Relaxed structures: HfTaAlC

One point defect at a time was put into HfTaAlC: C vacancy (next to 6 Hf); Hf vacancy; Al-on-Ta antisite. The perfect cell has 32 atoms. Its lattice was held, and the atoms relaxed.

A neutral C vacancy (next to 6 Hf) in HfTaAlC (P-3m1), 32-atom cell, relaxed in PBE (VASP):
{"group": "P-3m1", "cell": {"a": 6.372, "c": 14.147}, "sites": [["Al", "2d", "1/3", "2/3", 0.7419], ["Al", "6i", 0.1679, 0.3359, 0.2573], ["C", "1b", 0, 0, 0.5], ["C", "3e", 0, 0.5, 0], ["C", "3f", 0, 0.5, 0.5], ["Hf", "2d", "1/3", "2/3", 0.0901], ["Hf", "6i", 0.1708, 0.3417, 0.9072], ["Ta", "2d", "1/3", "2/3", 0.415], ["Ta", "6i", 0.1665, 0.3329, 0.5861]]}

A neutral Hf vacancy in HfTaAlC (P-3m1), 32-atom cell, relaxed in PBE (VASP):
{"group": "P3m1", "cell": {"a": 6.372, "c": 14.147}, "sites": [["Al", "1a", 0, 0, 0.2554], ["Al", "1c", "2/3", "1/3", 0.7427], ["Al", "3d", 0.008, 0.504, 0.2567], ["Al", "3d", 0.1591, 0.3182, 0.7448], ["C", "1b", "1/3", "2/3", 0.4997], ["C", "1b", "1/3", "2/3", 0.998], ["C", "3d", 0.3342, 0.1671, 0.4996], ["C", "3d", 0.3451, 0.1726, 0.0034], ["Hf", "1c", "2/3", "1/3", 0.0943], ["Hf", "3d", 0.1635, 0.327, 0.0863], ["Hf", "3d", 0.5019, 0.0039, 0.9108], ["Ta", "1a", 0, 0, 0.5836], ["Ta", "1c", "2/3", "1/3", 0.4136], ["Ta", "3d", 0.0002, 0.5001, 0.5852], ["Ta", "3d", 0.1669, 0.3339, 0.4142]]}

A neutral Al-on-Ta antisite in HfTaAlC (P-3m1), 32-atom cell, relaxed in PBE (VASP):
{"group": "P3m1", "cell": {"a": 6.372, "c": 14.147}, "sites": [["Al", "1b", "1/3", "2/3", 0.4151], ["Al", "1b", "1/3", "2/3", 0.743], ["Al", "1c", "2/3", "1/3", 0.2585], ["Al", "3d", 0.1694, 0.3388, 0.2571], ["Al", "3d", 0.3333, 0.1666, 0.7428], ["C", "1a", 0, 0, 0.0002], ["C", "1a", 0, 0, 0.4992], ["C", "3d", 0.0016, 0.5008, 0.4975], ["C", "3d", 0.5005, 0.0009, 0.0004], ["Hf", "1b", "1/3", "2/3", 0.0897], ["Hf", "1c", "2/3", "1/3", 0.9092], ["Hf", "3d", 0.1664, 0.3329, 0.9097], ["Hf", "3d", 0.3335, 0.1668, 0.091], ["Ta", "1c", "2/3", "1/3", 0.5878], ["Ta", "3d", 0.1677, 0.3355, 0.5845], ["Ta", "3d", 0.3368, 0.1684, 0.4159]]}
